Relaxed structures: TlAuNP

In TlAuNP at 3 GPa, every P atom was replaced by As, Sb or Bi. Each began in the structure of TlAuNP, and the atoms and the lattice relaxed at 3 GPa within its symmetry.

TlAuNAs (R3m), at 3 GPa, relaxed in PBEsol:
{"group": "R3m", "cell": {"a": 3.562, "c": 21.306}, "sites": [["As", "3a", 0, 0, 0.6049], ["Au", "3a", 0, 0, 0.4867], ["N", "3a", 0, 0, 0.1319], ["Tl", "3a", 0, 0, 0.0265]]}

TlAuNSb (R3m), at 3 GPa, relaxed in PBEsol:
{"group": "R3m", "cell": {"a": 3.356, "c": 25.6}, "sites": [["Au", "3a", 0, 0, 0.5102], ["N", "3a", 0, 0, 0.8704], ["Sb", "3a", 0, 0, 0.4046], ["Tl", "3a", 0, 0, 0.9648]]}

TlAuNBi (R3m), at 3 GPa, relaxed in PBEsol:
{"group": "R3m", "cell": {"a": 3.479, "c": 25.089}, "sites": [["Au", "3a", 0, 0, 0.5169], ["Bi", "3a", 0, 0, 0.4047], ["N", "3a", 0, 0, 0.8658], ["Tl", "3a", 0, 0, 0.9626]]}
